Relaxed structures: InSnO2

In InSnO2, every In atom was replaced by Sc or Ga. Each began in the structure of InSnO2, and the atoms and the lattice relaxed within its symmetry.

InSnO2 (R-3m), relaxed in PBEsol (our DFT code):
{"group": "R-3m", "cell": {"a": 3.275, "c": 20.341}, "sites": [["In", "3a", 0, 0, 0], ["O", "6c", 0, 0, 0.3875], ["Sn", "3b", 0, 0, 0.5]]}

InSnO2 (R-3m), relaxed in LDA (VASP):
{"group": "R-3m", "cell": {"a": 3.247, "c": 20.193}, "sites": [["In", "3a", 0, 0, 0], ["O", "6c", 0, 0, 0.3876], ["Sn", "3b", 0, 0, 0.5]]}

InSnO2 (R-3m), relaxed in SOGGA (VASP):
{"group": "R-3m", "cell": {"a": 3.266, "c": 20.314}, "sites": [["In", "3a", 0, 0, 0], ["O", "6c", 0, 0, 0.3878], ["Sn", "3b", 0, 0, 0.5]]}

ScSnO2 (R-3m), relaxed in LDA (VASP):
{"group": "R-3m", "cell": {"a": 3.163, "c": 19.892}, "sites": [["O", "6c", 0, 0, 0.3855], ["Sc", "3a", 0, 0, 0], ["Sn", "3b", 0, 0, 0.5]]}

ScSnO2 (R-3m), relaxed in SOGGA (VASP):
{"group": "R-3m", "cell": {"a": 3.186, "c": 20.0}, "sites": [["O", "6c", 0, 0, 0.3856], ["Sc", "3a", 0, 0, 0], ["Sn", "3b", 0, 0, 0.5]]}

GaSnO2 (R-3m), relaxed in PBEsol (our DFT code):
{"group": "R-3m", "cell": {"a": 3.049, "c": 19.807}, "sites": [["Ga", "3a", 0, 0, 0], ["O", "6c", 0, 0, 0.3838], ["Sn", "3b", 0, 0, 0.5]]}

GaSnO2 (R-3m), relaxed in LDA (VASP):
{"group": "R-3m", "cell": {"a": 3.023, "c": 19.653}, "sites": [["Ga", "3a", 0, 0, 0], ["O", "6c", 0, 0, 0.3837], ["Sn", "3b", 0, 0, 0.5]]}

GaSnO2 (R-3m), relaxed in SOGGA (VASP):
{"group": "R-3m", "cell": {"a": 3.042, "c": 19.768}, "sites": [["Ga", "3a", 0, 0, 0], ["O", "6c", 0, 0, 0.3839], ["Sn", "3b", 0, 0, 0.5]]}

ScSnO2 (R-3m), held on the lattice of InSnO2, relaxed in r2SCAN (our DFT code):
{"group": "R-3m", "cell": {"a": 3.278, "c": 20.347}, "sites": [["O", "6c", 0, 0, 0.3846], ["Sc", "3a", 0, 0, 0], ["Sn", "3b", 0, 0, 0.5]]}

ScSnO2 (R-3m), held on the lattice of InSnO2, relaxed in PBEsol (our DFT code):
{"group": "R-3m", "cell": {"a": 3.275, "c": 20.34}, "sites": [["O", "6c", 0, 0, 0.3843], ["Sc", "3a", 0, 0, 0], ["Sn", "3b", 0, 0, 0.5]]}

ScSnO2 (R-3m), held on the lattice of InSnO2, relaxed in LDA (VASP):
{"group": "R-3m", "cell": {"a": 3.247, "c": 20.194}, "sites": [["O", "6c", 0, 0, 0.3844], ["Sc", "3a", 0, 0, 0], ["Sn", "3b", 0, 0, 0.5]]}

ScSnO2 (R-3m), held on the lattice of InSnO2, relaxed in SOGGA (VASP):
{"group": "R-3m", "cell": {"a": 3.266, "c": 20.314}, "sites": [["O", "6c", 0, 0, 0.3846], ["Sc", "3a", 0, 0, 0], ["Sn", "3b", 0, 0, 0.5]]}
